Relaxed structures from a DFT study of Cu on Ta's site in Ta3N5 (Cmcm)

They can include metastable forms and reference structures, such as a clean host or a free molecule. Learned potentials proposed many of the starting structures, and made any amorphous part.

A periodic cell (CuN50Ta29, charge -4), relaxed in r2SCAN:
80
Lattice="0 -10.2616 0 0 0 10.2984 -9.6807 -5.1308 0" pbc="T T T"
Ta -7.748 -11.631 0.623
Ta -3.862 -11.629 0.638
Ta -9.668 -6.473 0.63
Ta -5.802 -6.498 0.638
Ta -1.916 -6.498 0.625
N -9.679 -12.192 0.743
N -5.798 -12.228 0.773
N -7.741 -7.087 0.776
N -3.876 -7.093 0.774
N -1.931 -1.952 0.777
N -9.649 -14.884 1.175
N -3.898 -9.774 1.242
N -5.783 -4.643 1.242
N -7.743 -9.783 1.254
N -1.935 -4.647 1.252
N -7.718 -12.707 2.578
Ta -0.013 -8.252 2.638
Ta -7.767 -8.249 2.606
Ta -3.893 -8.232 2.595
N -9.679 -7.609 2.571
N -1.962 -7.577 2.58
N -5.818 -7.542 2.579
Ta -5.809 -3.099 2.6
Ta -1.927 -3.109 2.605
N -3.858 -2.397 2.582
N -0.039 -9.794 3.755
N -7.65 -9.762 3.948
N -3.867 -9.764 3.937
N -5.806 -4.632 3.936
N -2.028 -4.628 3.943
N -9.678 -11.959 4.212
N -5.783 -12.224 4.387
N -7.75 -7.065 4.398
N -3.893 -7.081 4.383
N -1.921 -1.943 4.407
Ta -7.78 -11.67 4.577
Ta -3.853 -11.611 4.559
Ta -5.818 -6.473 4.564
Ta -1.903 -6.523 4.566
Ta -9.669 -6.377 4.593
Cu -0.193 -9.14 5.693
Ta -7.738 -8.898 5.759
Ta -3.825 -8.841 5.784
Ta -1.934 -3.76 5.758
Ta -5.861 -3.702 5.791
N -7.743 -13.341 5.911
N -9.674 -8.422 5.935
N -5.793 -8.264 5.923
N -1.941 -8.203 5.91
N -3.877 -3.13 5.925
N -7.712 -10.722 6.407
N -3.83 -10.72 6.397
N -9.636 -5.743 6.426
N -5.842 -5.589 6.393
N -1.955 -5.587 6.404
N -5.784 -12.976 7.749
Ta -7.775 -12.3 7.682
Ta -3.853 -12.277 7.726
Ta -9.665 -7.159 7.686
Ta -1.886 -7.157 7.693
Ta -5.805 -7.146 7.729
N -7.723 -7.854 7.755
N -3.888 -7.843 7.756
N -1.942 -2.712 7.751
N -9.678 -12.767 7.914
N -7.691 -10.74 9.094
N -3.878 -10.734 9.085
N -5.79 -5.606 9.085
N -1.985 -5.605 9.095
N -0.008 -0.494 9.082
N -7.718 -13.433 9.554
Ta -0.004 -8.884 9.64
N -9.677 -8.325 9.589
N -5.812 -8.275 9.567
N -1.954 -8.305 9.559
N -3.862 -3.14 9.568
Ta -7.755 -8.899 9.691
Ta -3.881 -8.882 9.688
Ta -5.806 -3.752 9.69
Ta -1.929 -3.762 9.692

A periodic cell (CuN50Ta29, charge -4), relaxed in r2SCAN:
80
Lattice="0 -10.2616 0 0 0 10.2984 -9.6807 -5.1308 0" pbc="T T T"
Ta -7.75 -11.643 0.622
Ta -3.858 -11.643 0.629
Ta -9.678 -6.483 0.622
Ta -5.808 -6.511 0.63
Ta -1.912 -6.519 0.612
N -9.678 -12.204 0.722
N -5.797 -12.237 0.759
N -7.747 -7.095 0.762
N -3.879 -7.111 0.757
N -1.933 -1.971 0.763
N -9.674 -14.891 1.16
N -7.758 -9.79 1.241
N -3.901 -9.787 1.23
N -5.784 -4.656 1.231
N -1.939 -4.671 1.239
N -7.714 -12.707 2.558
Ta -0.011 -8.268 2.647
Ta -7.782 -8.249 2.598
Ta -3.894 -8.24 2.577
N -1.961 -7.602 2.566
N -5.827 -7.548 2.568
Ta -5.802 -3.106 2.58
Ta -1.927 -3.136 2.596
N -0.007 -2.484 2.556
N -3.855 -2.417 2.562
N 0 -9.789 3.773
N -7.672 -9.762 3.931
N -3.876 -9.773 3.921
N -2.008 -4.656 3.931
N -5.789 -4.642 3.922
N -9.672 -12.019 4.218
N -5.776 -12.224 4.359
N -7.768 -7.059 4.388
N -3.9 -7.091 4.36
N -1.927 -1.957 4.382
Ta -3.851 -11.613 4.546
Ta -5.826 -6.49 4.546
Ta -7.771 -11.675 4.552
Ta -1.896 -6.582 4.581
Ta -0.013 -1.213 4.577
Ta -7.749 -8.894 5.741
Ta -1.933 -3.783 5.725
Ta -3.836 -8.848 5.767
Ta -5.819 -3.725 5.761
N -7.684 -13.315 5.879
N -5.804 -8.262 5.905
N -1.981 -8.203 5.901
N -0.002 -3.293 5.938
N -3.867 -3.146 5.914
N -7.711 -10.717 6.388
N -3.843 -10.733 6.379
N -5.833 -5.598 6.383
N -1.943 -5.603 6.395
N -0.103 -0.624 6.417
Cu -9.265 -14.241 6.477
N -5.772 -12.977 7.75
Ta -7.736 -12.27 7.681
Ta -3.848 -12.283 7.722
N -7.731 -7.857 7.746
Ta -5.814 -7.155 7.72
Ta -1.904 -7.182 7.668
N -1.953 -2.742 7.748
Ta -0.012 -2.069 7.684
N -3.903 -7.854 7.752
N -9.666 -12.782 7.872
N -7.674 -10.743 9.082
N -3.871 -10.747 9.074
N -9.675 -5.651 9.073
N -5.803 -5.616 9.074
N -1.986 -5.629 9.08
N -7.719 -13.438 9.546
N -1.95 -8.326 9.535
Ta -9.677 -14.037 9.63
N -5.816 -8.285 9.559
N -3.863 -3.156 9.563
N -0.003 -3.211 9.575
Ta -7.757 -8.902 9.686
Ta -3.881 -8.893 9.675
Ta -5.806 -3.763 9.678
Ta -1.938 -3.789 9.682

A periodic cell (CuN50Ta29, charge -1, atomic moments summing to 0.9 μB), relaxed in r2SCAN:
80
Lattice="0 -10.2616 0 0 0 10.2984 -9.6807 -5.1308 0" pbc="T T T"
Ta -7.728 -11.634 0.589
Ta -3.868 -11.625 0.618
Ta -5.833 -6.494 0.611
Ta -1.974 -6.503 0.591
Ta -0.009 -1.429 0.591
N -5.813 -12.219 0.747
N -0.017 -7.201 0.697
N -3.898 -7.092 0.746
N -7.749 -7.121 0.761
N -1.962 -1.998 0.756
N -7.78 -9.795 1.211
N -3.889 -9.77 1.222
N -1.937 -4.665 1.209
N -5.825 -4.638 1.219
N -0.018 -10.025 1.713
N -0.021 -2.579 2.535
N -7.756 -12.629 2.564
Ta -7.789 -8.271 2.574
Ta -3.906 -8.224 2.572
Ta -0.03 -8.146 2.583
N -5.82 -7.562 2.567
N -1.964 -7.502 2.564
Ta -5.829 -3.091 2.577
Ta -1.943 -3.136 2.571
N -3.899 -2.423 2.57
N -0.011 -10.044 3.167
N -7.777 -9.795 3.932
N -3.877 -9.769 3.909
N -1.935 -4.663 3.927
N -5.833 -4.637 3.911
N -5.823 -12.222 4.388
N -0.018 -7.196 4.413
N -7.766 -7.079 4.355
N -3.89 -7.091 4.386
N -1.942 -1.953 4.361
Ta -3.867 -11.622 4.517
Ta -5.837 -6.488 4.52
Ta -0.008 -1.267 4.548
Ta -7.766 -11.673 4.555
Ta -1.946 -6.536 4.558
Ta -7.76 -8.883 5.739
Ta -1.941 -3.746 5.735
Ta -3.862 -8.881 5.756
Cu -0.017 -8.775 5.823
Ta -5.842 -3.746 5.765
N -7.745 -13.407 5.928
N -5.83 -8.283 5.901
N -1.961 -8.271 5.933
N -3.868 -3.154 5.897
N -0.007 -3.099 5.875
N -0.004 -0.425 6.284
N -7.74 -10.724 6.382
N -3.865 -10.736 6.361
N -5.832 -5.604 6.362
N -1.959 -5.591 6.38
Ta 0 -1.888 7.649
N -5.786 -12.941 7.713
Ta -7.704 -12.276 7.672
Ta -3.847 -12.262 7.704
N -7.78 -7.79 7.716
N -3.914 -7.821 7.722
Ta -5.838 -7.135 7.703
Ta -1.985 -7.146 7.676
N -1.914 -2.652 7.711
N -0.01 -7.707 7.835
N -7.726 -10.737 9.063
N -3.887 -10.739 9.068
N -5.808 -5.608 9.064
N -1.983 -5.608 9.064
N -0.014 -0.408 9.183
N -7.717 -13.432 9.527
Ta -0.018 -8.725 9.494
N -5.84 -8.283 9.522
N -1.987 -8.305 9.522
N -3.868 -3.152 9.522
N -0.013 -3.132 9.518
Ta -7.773 -8.89 9.662
Ta -3.915 -8.889 9.671
Ta -5.802 -3.76 9.672
Ta -1.946 -3.758 9.661

A periodic cell (CuN100Ta59, charge -4), relaxed in r2SCAN:
160
Lattice="5.8084 -5.1308 10.2984 5.8084 -5.1308 -10.2984 13.553 5.1308 0" pbc="T T T"
Ta 15.49 -1.361 -9.688
N 13.556 -1.962 -9.554
N 5.805 -4.638 -9.152
Ta 9.68 -3.11 -7.733
Ta 13.561 -3.097 -7.737
N 11.631 -2.415 -7.74
N 15.494 -2.416 -7.731
N 5.802 -4.662 -6.555
N 9.669 -4.639 -6.39
N 13.544 -4.636 -6.387
N 15.501 0.488 -6.385
N 9.695 -1.968 -5.936
N 13.56 -1.959 -5.917
N 17.437 -1.961 -5.908
N 21.278 -1.959 -5.909
Ta 9.659 -6.476 -5.766
Ta 11.613 -1.374 -5.77
Ta 15.505 -1.346 -5.76
Ta 7.704 -1.402 -5.749
Ta 19.358 -1.244 -5.712
Cu 5.831 -3.96 -4.586
Ta 17.433 -3.756 -4.537
Ta 9.618 -3.712 -4.537
Ta 13.545 -3.746 -4.542
Ta 15.556 1.417 -4.536
N 19.358 -3.277 -4.374
N 15.48 -3.152 -4.397
N 3.884 -3.077 -4.412
N 7.736 -3.074 -4.413
N 11.611 -3.148 -4.399
N 13.56 1.976 -4.406
N 9.626 -5.595 -3.933
N 13.546 -5.6 -3.934
N 19.364 -0.599 -3.882
N 7.715 -0.455 -3.908
N 11.617 -0.478 -3.924
N 15.537 -0.468 -3.927
N 11.611 -7.803 -2.597
Ta 9.67 -7.132 -2.593
Ta 13.557 -7.139 -2.582
N 9.689 -2.723 -2.572
N 13.553 -2.698 -2.58
N 17.41 -2.725 -2.573
N 21.302 -2.723 -2.575
Ta 3.921 -2.043 -2.633
Ta 7.703 -2.041 -2.63
Ta 11.607 -2.03 -2.583
Ta 15.495 -2.009 -2.592
Ta 19.359 -2.009 -2.625
N 11.619 2.418 -2.583
N 15.482 2.408 -2.575
Ta 13.566 3.098 -2.589
N 5.811 -2.563 -2.399
N 9.676 -5.61 -1.234
N 13.566 -5.606 -1.236
N 17.429 -5.611 -1.236
N 21.304 -5.611 -1.234
N 3.838 -0.478 -1.231
N 7.777 -0.478 -1.227
N 11.61 -0.487 -1.231
N 15.479 -0.482 -1.231
N 19.356 -0.484 -1.202
N 9.676 -8.283 -0.775
N 13.553 -8.284 -0.78
N 3.856 -3.168 -0.754
N 11.624 -3.155 -0.758
N 15.485 -3.152 -0.762
N 9.685 1.971 -0.769
N 13.546 1.965 -0.77
Ta 5.808 -3.742 -0.653
N 7.762 -3.166 -0.748
N 19.355 -3.187 -0.726
Ta 11.608 -8.891 -0.645
Ta 9.678 -3.765 -0.624
Ta 13.558 -3.761 -0.619
Ta 17.434 -3.756 -0.628
Ta 21.282 -3.75 -0.628
Ta 7.751 1.361 -0.633
Ta 11.619 1.365 -0.622
Ta 15.491 1.374 -0.627
Ta 9.695 -6.508 0.622
Ta 13.538 -6.509 0.622
Ta 17.421 -6.497 0.607
Ta 3.867 -1.366 0.591
Ta 7.749 -1.366 0.594
Ta 11.615 -1.37 0.618
Ta 15.483 -1.361 0.614
Ta 19.36 -1.351 0.613
Ta 13.55 3.774 0.598
N 11.618 -7.073 0.709
N 15.495 -7.098 0.742
N 11.614 3.164 0.748
N 5.807 -1.951 0.756
N 9.683 -1.966 0.764
N 13.552 -1.966 0.763
N 17.417 -1.967 0.757
N 21.291 -1.968 0.75
N 15.483 3.167 0.751
N 21.294 -4.65 1.221
N 5.803 -4.638 1.241
N 9.693 -4.65 1.225
N 13.548 -4.648 1.221
N 17.41 -4.65 1.226
N 3.883 0.486 1.214
N 7.75 0.491 1.221
N 11.618 0.485 1.22
N 15.477 0.487 1.222
N 9.661 -7.575 2.55
N 13.576 -7.572 2.547
N 13.549 2.675 2.538
Ta 11.614 -8.262 2.621
Ta 5.791 -3.102 2.558
Ta 9.664 -3.124 2.584
Ta 13.555 -3.124 2.587
Ta 17.424 -3.112 2.567
Ta 21.296 -3.111 2.57
N 3.863 -2.422 2.57
N 7.738 -2.42 2.571
N 11.615 -2.441 2.573
N 15.488 -2.421 2.57
N 19.348 -2.433 2.571
Ta 11.635 2.037 2.577
Ta 15.464 2.037 2.575
N 5.802 -4.64 3.92
N 9.595 -4.628 3.931
N 13.634 -4.627 3.93
N 17.43 -4.648 3.919
N 11.602 0.487 3.911
N 15.5 0.487 3.913
N 11.618 -6.835 4.177
N 5.797 -1.951 4.385
N 17.425 -1.968 4.38
N 21.286 -1.968 4.365
N 9.673 -1.943 4.377
N 13.553 -1.939 4.38
Ta 7.732 -1.357 4.522
Ta 11.609 -1.361 4.521
Ta 15.493 -1.36 4.527
Ta 19.368 -1.369 4.524
Ta 9.723 -6.534 4.551
Ta 9.674 -3.767 5.739
Ta 13.561 -3.768 5.741
Ta 5.803 -3.756 5.754
Ta 17.44 -3.759 5.759
Ta 15.477 1.372 5.761
N 3.873 -3.154 5.899
N 11.617 -3.161 5.898
N 15.496 -3.157 5.904
N 7.74 -3.149 5.904
N 9.717 -5.586 6.39
N 11.586 -0.488 6.363
N 15.523 -0.487 6.368
N 19.367 -0.477 6.365
N 9.68 -2.682 7.718
N 13.557 -2.681 7.72
Ta 11.617 -2.018 7.712
Ta 15.495 -2.018 7.715
N 19.359 -0.487 9.031
N 11.619 -3.165 9.524
Ta 9.677 -3.769 9.664

A periodic cell (CuN100Ta59, charge -2, atomic moments summing to 1.7 μB), relaxed in r2SCAN:
160
Lattice="5.8084 -5.1308 10.2984 5.8084 -5.1308 -10.2984 13.553 5.1308 0" pbc="T T T"
Ta 15.487 -1.363 -9.684
N 13.554 -1.969 -9.542
N 5.805 -4.647 -9.078
Ta 9.679 -3.11 -7.729
Ta 13.554 -3.11 -7.729
N 11.619 -2.427 -7.73
N 15.489 -2.425 -7.726
N 5.807 -4.637 -6.461
N 13.55 -4.651 -6.379
N 9.674 -4.648 -6.384
N 15.497 0.483 -6.382
N 9.686 -1.977 -5.915
N 13.558 -1.972 -5.913
N 17.432 -1.964 -5.912
N 21.289 -1.963 -5.913
Ta 9.669 -6.492 -5.77
Ta 11.619 -1.378 -5.765
Ta 15.5 -1.363 -5.769
Ta 7.733 -1.408 -5.743
Ta 19.361 -1.28 -5.711
Ta 9.652 -3.76 -4.53
Ta 13.551 -3.761 -4.535
Ta 17.436 -3.755 -4.533
Cu 5.812 -3.712 -4.546
Ta 15.524 1.373 -4.529
N 11.618 -3.157 -4.393
N 15.491 -3.163 -4.391
N 19.361 -3.181 -4.387
N 3.87 -3.142 -4.386
N 7.753 -3.142 -4.388
N 13.555 1.972 -4.39
N 9.667 -5.617 -3.927
N 13.55 -5.616 -3.928
N 7.755 -0.486 -3.908
N 11.62 -0.484 -3.923
N 15.505 -0.485 -3.926
N 19.365 -0.497 -3.93
N 11.617 -7.832 -2.576
Ta 13.558 -7.153 -2.577
Ta 9.679 -7.146 -2.578
N 9.694 -2.72 -2.572
N 13.558 -2.709 -2.576
N 17.427 -2.693 -2.577
N 21.297 -2.692 -2.578
Ta 3.902 -2.054 -2.606
Ta 7.729 -2.053 -2.608
Ta 11.62 -2.03 -2.58
Ta 15.498 -2.016 -2.58
Ta 19.364 -1.956 -2.618
N 11.616 2.423 -2.574
N 15.482 2.412 -2.57
Ta 13.562 3.103 -2.574
N 5.813 -2.645 -2.492
N 9.683 -5.612 -1.23
N 13.563 -5.613 -1.232
N 17.433 -5.612 -1.232
N 21.295 -5.612 -1.231
N 3.869 -0.49 -1.226
N 7.758 -0.49 -1.224
N 11.617 -0.489 -1.227
N 15.485 -0.484 -1.226
N 19.361 -0.473 -1.213
N 9.677 -8.294 -0.764
N 13.555 -8.296 -0.765
N 3.866 -3.167 -0.754
N 7.756 -3.166 -0.753
N 11.625 -3.161 -0.756
N 15.494 -3.16 -0.761
N 19.36 -3.153 -0.76
N 9.681 1.969 -0.763
N 13.548 1.968 -0.756
Ta 11.614 -8.895 -0.618
Ta 9.684 -3.761 -0.621
Ta 13.56 -3.763 -0.62
Ta 17.438 -3.755 -0.629
Ta 21.284 -3.753 -0.63
Ta 5.81 -3.748 -0.636
Ta 7.747 1.356 -0.626
Ta 11.616 1.362 -0.617
Ta 15.488 1.37 -0.619
Ta 9.684 -6.505 0.617
Ta 13.553 -6.507 0.616
Ta 17.427 -6.499 0.61
Ta 3.871 -1.37 0.607
Ta 7.752 -1.373 0.607
Ta 11.62 -1.37 0.619
Ta 15.487 -1.366 0.619
Ta 19.36 -1.355 0.618
Ta 13.55 3.759 0.627
N 11.617 -7.093 0.738
N 15.495 -7.1 0.752
N 5.811 -1.965 0.76
N 9.687 -1.973 0.766
N 13.555 -1.973 0.766
N 17.424 -1.967 0.762
N 21.293 -1.967 0.755
N 11.61 3.161 0.758
N 15.489 3.161 0.76
N 9.684 -4.654 1.223
N 13.557 -4.654 1.222
N 5.806 -4.643 1.238
N 17.428 -4.647 1.221
N 21.292 -4.644 1.221
N 3.873 0.483 1.223
N 7.748 0.482 1.224
N 11.615 0.482 1.226
N 15.483 0.482 1.227
N 13.55 2.678 2.549
Ta 11.614 -8.231 2.595
N 9.673 -7.546 2.567
N 13.562 -7.545 2.566
Ta 5.801 -3.113 2.57
Ta 9.676 -3.128 2.58
Ta 13.55 -3.129 2.582
Ta 17.422 -3.116 2.572
Ta 21.295 -3.11 2.572
N 3.87 -2.429 2.576
N 7.746 -2.438 2.576
N 11.618 -2.442 2.576
N 15.487 -2.438 2.575
N 19.359 -2.432 2.576
Ta 11.627 2.026 2.581
Ta 15.471 2.026 2.58
N 5.807 -4.651 3.928
N 9.68 -4.659 3.93
N 13.553 -4.66 3.93
N 17.428 -4.652 3.923
N 11.615 0.481 3.922
N 15.489 0.483 3.923
N 11.618 -7.078 4.359
N 5.804 -1.969 4.39
N 9.681 -1.968 4.386
N 13.554 -1.967 4.386
N 17.424 -1.971 4.386
N 21.295 -1.976 4.386
Ta 7.739 -1.372 4.527
Ta 11.616 -1.37 4.53
Ta 15.489 -1.368 4.532
Ta 19.364 -1.374 4.537
Ta 9.694 -6.537 4.557
Ta 5.808 -3.763 5.765
Ta 9.683 -3.781 5.757
Ta 13.557 -3.78 5.757
Ta 17.434 -3.763 5.765
Ta 15.48 1.376 5.766
N 3.872 -3.164 5.909
N 7.748 -3.166 5.908
N 11.62 -3.171 5.908
N 15.49 -3.165 5.907
N 9.68 -5.618 6.391
N 11.616 -0.485 6.369
N 15.494 -0.483 6.371
N 19.366 -0.484 6.378
N 9.684 -2.698 7.72
N 13.556 -2.7 7.72
Ta 11.623 -2.021 7.719
Ta 15.493 -2.02 7.72
N 19.363 -0.486 9.071
N 11.619 -3.165 9.531
Ta 9.682 -3.776 9.671

A periodic cell (CuN100Ta59, atomic moments summing to 1.6 μB), relaxed in r2SCAN:
160
Lattice="5.8084 -5.1308 10.2984 5.8084 -5.1308 -10.2984 13.553 5.1308 0" pbc="T T T"
Ta 15.473 -1.354 -9.674
N 13.546 -1.96 -9.539
N 5.8 -4.914 -8.491
Ta 9.687 -3.089 -7.725
Ta 13.55 -3.103 -7.728
N 11.61 -2.411 -7.726
N 15.467 -2.41 -7.724
N 5.799 -4.916 -7.139
N 9.677 -4.632 -6.388
N 13.548 -4.644 -6.382
N 15.494 0.505 -6.375
N 5.807 -2.039 -5.894
N 9.677 -1.966 -5.905
N 13.549 -1.963 -5.909
N 17.419 -1.95 -5.944
N 21.299 -1.948 -5.947
Ta 9.681 -6.479 -5.799
Ta 11.617 -1.366 -5.758
Ta 15.487 -1.349 -5.782
Ta 7.733 -1.411 -5.713
Ta 19.358 -1.378 -5.691
Ta 17.415 -3.758 -4.544
Ta 9.646 -3.741 -4.525
Ta 13.549 -3.748 -4.541
N 19.36 -3.121 -4.47
Ta 15.527 1.381 -4.51
Cu 5.81 -3.613 -4.4
N 15.491 -3.156 -4.404
N 7.755 -3.141 -4.357
N 11.619 -3.149 -4.395
N 13.555 2.008 -4.352
N 3.861 -3.145 -4.345
N 19.35 -0.438 -4.043
N 9.656 -5.609 -3.942
N 13.577 -5.607 -3.936
N 7.762 -0.474 -3.897
N 11.624 -0.475 -3.917
N 15.488 -0.48 -3.929
N 11.614 -7.812 -2.578
Ta 9.601 -7.109 -2.611
Ta 13.632 -7.12 -2.6
N 9.709 -2.718 -2.56
N 13.564 -2.713 -2.579
N 17.438 -2.671 -2.604
N 21.261 -2.647 -2.613
Ta 3.891 -2.031 -2.581
Ta 7.744 -2.037 -2.584
Ta 11.626 -2.028 -2.581
Ta 15.497 -2.01 -2.59
Ta 19.341 -1.887 -2.644
N 11.624 2.454 -2.555
Ta 13.555 3.155 -2.583
N 15.46 2.449 -2.539
N 5.816 -2.576 -2.421
N 9.674 -5.609 -1.234
N 13.578 -5.609 -1.234
N 17.445 -5.599 -1.23
N 21.267 -5.603 -1.226
N 3.868 -0.476 -1.208
N 7.788 -0.48 -1.209
N 11.62 -0.489 -1.229
N 15.485 -0.483 -1.233
N 19.36 -0.438 -1.243
Ta 11.607 -8.743 -0.854
N 9.643 -8.298 -0.796
N 13.573 -8.299 -0.785
N 11.641 -3.158 -0.755
N 15.506 -3.154 -0.77
N 19.357 -3.125 -0.796
N 9.675 1.98 -0.762
Ta 5.824 -3.698 -0.651
N 3.86 -3.16 -0.738
N 7.781 -3.162 -0.735
N 13.541 1.983 -0.719
Ta 9.703 -3.755 -0.619
Ta 13.57 -3.756 -0.62
Ta 17.449 -3.74 -0.631
Ta 21.258 -3.748 -0.63
Ta 7.746 1.36 -0.619
Ta 11.585 1.35 -0.62
Ta 15.511 1.359 -0.624
Ta 9.657 -6.509 0.598
Ta 13.576 -6.509 0.6
Ta 17.433 -6.481 0.609
Ta 3.879 -1.36 0.625
Ta 7.772 -1.365 0.62
Ta 11.63 -1.381 0.62
Ta 15.493 -1.374 0.615
Ta 19.354 -1.334 0.593
Ta 13.545 3.593 0.595
N 11.613 -7.238 0.679
N 21.289 -1.95 0.749
N 15.492 -7.081 0.75
N 5.825 -1.955 0.761
N 9.701 -1.986 0.774
N 13.565 -1.984 0.768
N 17.434 -1.962 0.761
N 11.584 3.158 0.77
N 15.506 3.161 0.775
N 9.728 -4.673 1.226
N 13.536 -4.667 1.222
N 5.807 -4.64 1.239
N 17.444 -4.631 1.219
N 21.284 -4.623 1.219
N 3.873 0.501 1.229
N 7.751 0.49 1.23
N 11.585 0.472 1.214
N 15.509 0.472 1.216
Ta 5.815 -3.114 2.549
N 13.548 2.541 2.522
Ta 11.612 -8.104 2.589
N 9.669 -7.505 2.565
N 13.557 -7.506 2.561
Ta 9.694 -3.139 2.583
Ta 13.557 -3.139 2.587
Ta 17.432 -3.11 2.575
Ta 21.284 -3.09 2.578
N 3.894 -2.42 2.576
N 7.76 -2.444 2.579
N 11.63 -2.445 2.58
N 15.498 -2.441 2.579
N 19.367 -2.406 2.586
Ta 11.605 2.003 2.576
Ta 15.489 2.005 2.572
N 5.814 -4.656 3.934
N 9.704 -4.67 3.937
N 13.538 -4.665 3.938
N 17.437 -4.638 3.933
N 11.587 0.478 3.923
N 15.52 0.478 3.923
N 5.816 -1.963 4.394
N 9.689 -1.973 4.383
N 13.561 -1.968 4.385
N 17.433 -1.965 4.396
N 21.301 -1.967 4.404
Ta 7.751 -1.364 4.514
Ta 11.622 -1.375 4.529
Ta 15.493 -1.376 4.532
Ta 9.693 -6.544 4.588
Ta 19.365 -1.385 4.55
Ta 9.693 -3.773 5.747
Ta 5.814 -3.747 5.712
Ta 15.495 1.371 5.745
Ta 13.561 -3.771 5.76
Ta 17.433 -3.756 5.775
N 3.874 -3.161 5.908
N 7.75 -3.161 5.915
N 11.626 -3.158 5.912
N 15.499 -3.152 5.914
N 9.68 -5.603 6.402
N 11.642 -0.471 6.371
N 15.481 -0.467 6.375
N 19.366 -0.453 6.414
N 9.704 -2.667 7.716
N 13.563 -2.692 7.723
Ta 11.649 -2.003 7.724
Ta 15.491 -2.004 7.728
N 19.354 -0.421 9.24
N 11.623 -3.15 9.533
Ta 9.696 -3.77 9.678

A periodic cell (CuN100Ta59, charge +2), relaxed in r2SCAN:
160
Lattice="5.8084 -5.1308 10.2984 5.8084 -5.1308 -10.2984 13.553 5.1308 0" pbc="T T T"
Ta 15.489 -1.375 -9.688
N 13.555 -1.962 -9.541
N 5.82 -4.618 -9.068
Ta 9.677 -3.114 -7.728
Ta 13.521 -3.119 -7.728
N 11.605 -2.41 -7.728
N 15.463 -2.446 -7.734
N 5.823 -4.749 -6.458
N 9.664 -4.644 -6.381
N 13.541 -4.641 -6.379
N 15.484 0.489 -6.386
Ta 19.358 -1.698 -5.968
N 9.651 -1.988 -5.902
N 13.533 -1.962 -5.909
N 17.393 -1.938 -5.942
N 21.332 -1.947 -5.944
Ta 9.706 -6.484 -5.775
Ta 7.696 -1.383 -5.759
Ta 11.585 -1.369 -5.77
Ta 15.452 -1.356 -5.776
N 5.811 -4.815 -5.238
Ta 13.526 -3.755 -4.536
Ta 9.632 -3.75 -4.523
Ta 17.39 -3.747 -4.516
Ta 15.535 1.378 -4.529
N 11.596 -3.163 -4.398
N 15.485 -3.161 -4.395
N 19.364 -2.989 -4.376
N 13.569 1.969 -4.397
N 3.91 -3.128 -4.342
N 7.698 -3.125 -4.338
Cu 5.804 -3.417 -4.107
N 9.663 -5.612 -3.935
N 13.545 -5.607 -3.934
N 7.753 -0.455 -3.935
N 11.61 -0.475 -3.934
N 15.515 -0.478 -3.935
N 11.624 -7.832 -2.582
Ta 9.695 -7.137 -2.575
Ta 13.571 -7.137 -2.588
N 9.698 -2.698 -2.575
N 13.55 -2.697 -2.587
N 17.409 -2.694 -2.562
N 21.314 -2.697 -2.561
Ta 3.846 -1.975 -2.581
Ta 7.774 -1.968 -2.58
Ta 11.618 -2.005 -2.591
Ta 15.476 -2.005 -2.579
N 11.62 2.417 -2.579
N 15.466 2.418 -2.569
Ta 13.551 3.104 -2.594
N 5.805 -2.473 -2.443
Ta 19.36 -2.152 -2.356
N 19.353 -0.484 -1.365
N 9.669 -5.603 -1.24
N 13.572 -5.595 -1.244
N 17.399 -5.61 -1.229
N 21.337 -5.614 -1.231
N 3.806 -0.461 -1.217
N 7.821 -0.458 -1.213
N 11.638 -0.475 -1.234
N 15.46 -0.48 -1.232
N 9.708 -8.294 -0.763
N 13.56 -8.271 -0.767
N 3.863 -3.162 -0.769
N 7.747 -3.157 -0.772
N 15.467 -3.152 -0.761
N 19.36 -3.222 -0.755
N 11.613 -3.143 -0.761
N 9.69 1.991 -0.761
Ta 11.646 -8.888 -0.658
N 13.55 1.989 -0.747
Ta 13.53 -3.75 -0.626
Ta 17.349 -3.788 -0.598
Ta 21.378 -3.787 -0.606
Ta 5.806 -3.73 -0.649
Ta 9.672 -3.742 -0.632
Ta 7.755 1.385 -0.62
Ta 11.622 1.371 -0.64
Ta 15.49 1.375 -0.641
Ta 9.639 -6.464 0.6
Ta 13.6 -6.471 0.594
Ta 17.434 -6.504 0.616
Ta 3.877 -1.353 0.602
Ta 7.754 -1.36 0.611
Ta 11.613 -1.381 0.605
Ta 15.481 -1.375 0.611
Ta 13.556 3.779 0.593
N 15.506 -7.099 0.739
N 11.619 -7.032 0.717
N 5.814 -1.992 0.727
N 17.423 -1.975 0.737
N 21.279 -1.967 0.717
Ta 19.349 -1.369 0.657
N 9.683 -1.974 0.756
N 13.552 -1.959 0.762
N 11.624 3.175 0.776
N 15.488 3.173 0.771
N 5.809 -4.653 1.174
N 9.656 -4.638 1.218
N 13.569 -4.635 1.215
N 17.41 -4.648 1.228
N 21.313 -4.649 1.22
N 3.908 0.488 1.221
N 7.71 0.489 1.226
N 11.564 0.478 1.213
N 15.54 0.478 1.214
Ta 11.621 -8.095 2.415
N 9.656 -7.562 2.519
N 13.576 -7.556 2.525
N 19.364 -2.391 2.533
Ta 11.533 1.971 2.527
Ta 15.579 1.976 2.527
N 13.556 2.585 2.539
Ta 5.837 -3.126 2.569
Ta 9.686 -3.112 2.582
Ta 13.55 -3.111 2.582
Ta 17.413 -3.107 2.577
Ta 21.302 -3.11 2.568
N 3.906 -2.449 2.554
N 7.75 -2.424 2.566
N 11.621 -2.418 2.575
N 15.496 -2.415 2.573
N 5.839 -4.655 3.91
N 9.687 -4.642 3.918
N 13.554 -4.638 3.918
N 17.414 -4.643 3.914
N 11.602 0.505 3.942
N 15.519 0.501 3.941
N 11.614 -7.053 4.222
N 5.816 -1.977 4.37
N 17.441 -1.962 4.379
N 21.318 -1.992 4.382
N 9.687 -1.949 4.382
N 13.562 -1.943 4.378
Ta 9.725 -6.518 4.538
Ta 7.753 -1.358 4.524
Ta 11.626 -1.358 4.528
Ta 15.498 -1.361 4.53
Ta 19.382 -1.378 4.536
Ta 9.688 -3.752 5.743
Ta 13.563 -3.747 5.744
Ta 5.827 -3.761 5.751
Ta 17.438 -3.754 5.755
Ta 15.527 1.381 5.78
N 3.879 -3.166 5.907
N 7.75 -3.153 5.901
N 11.625 -3.132 5.9
N 15.5 -3.134 5.898
N 9.678 -5.593 6.361
N 11.655 -0.452 6.383
N 15.465 -0.457 6.384
N 19.367 -0.483 6.367
N 9.688 -2.687 7.716
N 13.562 -2.686 7.72
Ta 11.627 -2.015 7.716
Ta 15.492 -2.019 7.716
N 19.374 -0.481 9.072
N 11.625 -3.152 9.525
Ta 9.688 -3.742 9.672
